Relaxed structures: PtPd2Ni3Si3

Shear strain was applied to PtPd2Ni3Si3 between [010] and [001]. The strain is the decrease of the right angle between them, in hundredths of a radian. Indices refer to the conventional cell of the ordered crystal (Amm2). On the hexagonal axes of the simpler crystal in which Pd and Pt aren't told apart, [001] is of the type <11-20> and [010] is of the type <10-10>. Only the atoms relaxed in the strained cells.

PtPd2Ni3Si3 (Amm2), relaxed in PBE (VASP):
{"group": "Amm2", "cell": {"a": 3.508, "b": 10.63, "c": 6.188}, "sites": [["Ni", "2a", 0, 0, 0.253], ["Ni", "4d", 0, 0.1281, 0.874], ["Pd", "4e", 0.5, 0.2003, 0.1973], ["Pt", "2b", 0.5, 0, 0.6035], ["Si", "2b", 0.5, 0, 0], ["Si", "4d", 0, 0.1647, 0.5004]]}

PtPd2Ni3Si3 (Amm2), +1.12% shear strain between [010] and [001], relaxed in PBE (VASP):
{"group": "Pm", "cell": {"a": 6.12, "b": 3.508, "c": 6.18, "beta": 119.59}, "sites": [["Ni", "1a", 0.2544, 0, 0.998], ["Ni", "1a", 0.747, 0, 0.7469], ["Ni", "1a", 0.9979, 0, 0.2539], ["Pd", "1b", 0.003, 0.5, 0.6026], ["Pd", "1b", 0.602, 0.5, 0.0027], ["Pt", "1b", 0.3966, 0.5, 0.3965], ["Si", "1a", 0.3344, 0, 0.6642], ["Si", "1a", 0.6644, 0, 0.3354], ["Si", "1b", 0.0003, 0.5, 0.9998]]}

PtPd2Ni3Si3 (Amm2), +2.25% shear strain between [010] and [001], relaxed in PBE (VASP):
{"group": "Pm", "cell": {"a": 6.09, "b": 3.508, "c": 6.189, "beta": 119.24}, "sites": [["Ni", "1a", 0.2559, 0, 0.2538], ["Ni", "1a", 0.7434, 0, 0.9981], ["Ni", "1a", 0.9998, 0, 0.747], ["Pd", "1b", 0.4006, 0.5, 0.0023], ["Pd", "1b", 0.5999, 0.5, 0.6028], ["Pt", "1b", 0.9997, 0.5, 0.3966], ["Si", "1a", 0.3303, 0, 0.664], ["Si", "1a", 0.6714, 0, 0.3359], ["Si", "1b", 0.999, 0.5, 0.9997]]}

PtPd2Ni3Si3 (Amm2), +3.38% shear strain between [010] and [001], relaxed in PBE (VASP):
{"group": "Pm", "cell": {"a": 6.06, "b": 3.508, "c": 6.189, "beta": 118.75}, "sites": [["Ni", "1a", 0.2557, 0, 0.2537], ["Ni", "1a", 0.7432, 0, 0.9982], ["Ni", "1a", 0.9997, 0, 0.747], ["Pd", "1b", 0.4006, 0.5, 0.0017], ["Pd", "1b", 0.6003, 0.5, 0.603], ["Pt", "1b", 0.9994, 0.5, 0.3966], ["Si", "1a", 0.3308, 0, 0.6639], ["Si", "1a", 0.6717, 0, 0.3363], ["Si", "1b", 0.9985, 0.5, 0.9996]]}
